Relaxed structures: Am2O2BrCl

Biaxial strain was applied to Am2O2BrCl in the (100) plane. Positive strain is tensile. The atoms and the rest of the lattice relaxed, so that the only stress is the imposed one.

Am2O2BrCl (P4mm), spin-polarized, relaxed in PBEsol (VASP):
{"group": "P4mm", "cell": {"a": 3.931, "c": 7.082}, "sites": [["Am", "1a", 0, 0, 0.173], ["Am", "1b", 0.5, 0.5, 0.8398], ["Br", "1a", 0, 0, 0.6267], ["Cl", "1b", 0.5, 0.5, 0.3534], ["O", "2c", 0, 0.5, 0.0036]]}

Am2O2BrCl (P4mm), +1% biaxial strain in the (100) plane, spin-polarized, relaxed in PBEsol (VASP):
{"group": "Pmm2", "cell": {"a": 3.902, "b": 3.97, "c": 7.153}, "sites": [["Am", "1b", 0, 0.5, 0.1719], ["Am", "1c", 0.5, 0, 0.8421], ["Br", "1b", 0, 0.5, 0.6278], ["Cl", "1c", 0.5, 0, 0.3507], ["O", "1a", 0, 0, 0.0049], ["O", "1d", 0.5, 0.5, 0.0026]]}

Am2O2BrCl (P4mm), +2% biaxial strain in the (100) plane, spin-polarized, relaxed in PBEsol (VASP):
{"group": "Pmm2", "cell": {"a": 3.876, "b": 4.009, "c": 7.224}, "sites": [["Am", "1b", 0, 0.5, 0.1707], ["Am", "1c", 0.5, 0, 0.8444], ["Br", "1b", 0, 0.5, 0.6292], ["Cl", "1c", 0.5, 0, 0.3478], ["O", "1a", 0, 0, 0.0062], ["O", "1d", 0.5, 0.5, 0.0017]]}

Am2O2BrCl (P4mm), +3% biaxial strain in the (100) plane, spin-polarized, relaxed in PBEsol (VASP):
{"group": "Pmm2", "cell": {"a": 3.852, "b": 4.048, "c": 7.295}, "sites": [["Am", "1b", 0, 0.5, 0.1692], ["Am", "1c", 0.5, 0, 0.8465], ["Br", "1b", 0, 0.5, 0.6312], ["Cl", "1c", 0.5, 0, 0.3451], ["O", "1a", 0, 0, 0.0071], ["O", "1d", 0.5, 0.5, 0.0008]]}

Am2O2BrCl (P4mm), +3% biaxial strain in the (100) plane, other dimensions held, spin-polarized, relaxed in PBEsol (VASP):
{"group": "Pmm2", "cell": {"a": 3.931, "b": 4.048, "c": 7.295}, "sites": [["Am", "1b", 0, 0.5, 0.1669], ["Am", "1c", 0.5, 0, 0.8501], ["Br", "1b", 0, 0.5, 0.6325], ["Cl", "1c", 0.5, 0, 0.3421], ["O", "1a", 0, 0, 0.006], ["O", "1d", 0.5, 0.5, 0.0024]]}
